Relaxed structures: AlB3N4

In AlB3N4, every N atom was replaced by P, As or Sb. Each began in the structure of AlB3N4, and the atoms and the lattice relaxed within its symmetry.

AlB3N4 (P-6m2), unstable to distortion according to a learned potential, relaxed in PBE+D3(BJ) (GPAW):
{"group": "P-6m2", "cell": {"a": 2.71, "c": 13.409}, "sites": [["Al", "1a", 0, 0, 0], ["B", "1b", 0, 0, 0.5], ["B", "2g", 0, 0, 0.2508], ["N", "1c", "1/3", "2/3", 0], ["N", "1d", "1/3", "2/3", 0.5], ["N", "2i", "2/3", "1/3", 0.2509]]}

AlB3P4 (P-6m2), unstable to distortion according to a learned potential, relaxed in PBE+D3(BJ) (GPAW):
{"group": "P-6m2", "cell": {"a": 3.434, "c": 13.824}, "sites": [["Al", "1a", 0, 0, 0], ["B", "1b", 0, 0, 0.5], ["B", "2g", 0, 0, 0.2484], ["P", "1c", "1/3", "2/3", 0], ["P", "1d", "1/3", "2/3", 0.5], ["P", "2i", "2/3", "1/3", 0.248]]}

AlB3As4 (P-6m2), unstable to distortion according to a learned potential, relaxed in PBE+D3(BJ) (GPAW):
{"group": "P-6m2", "cell": {"a": 3.595, "c": 14.149}, "sites": [["Al", "1a", 0, 0, 0], ["As", "1c", "1/3", "2/3", 0], ["As", "1d", "1/3", "2/3", 0.5], ["As", "2i", "2/3", "1/3", 0.2472], ["B", "1b", 0, 0, 0.5], ["B", "2g", 0, 0, 0.2496]]}

AlB3Sb4 (P-6m2), unstable to distortion according to a learned potential, relaxed in PBE+D3(BJ) (GPAW):
{"group": "P-6m2", "cell": {"a": 3.982, "c": 12.293}, "sites": [["Al", "1a", 0, 0, 0], ["B", "1b", 0, 0, 0.5], ["B", "2g", 0, 0, 0.2015], ["Sb", "1c", "1/3", "2/3", 0], ["Sb", "1d", "1/3", "2/3", 0.5], ["Sb", "2i", "2/3", "1/3", 0.2537]]}
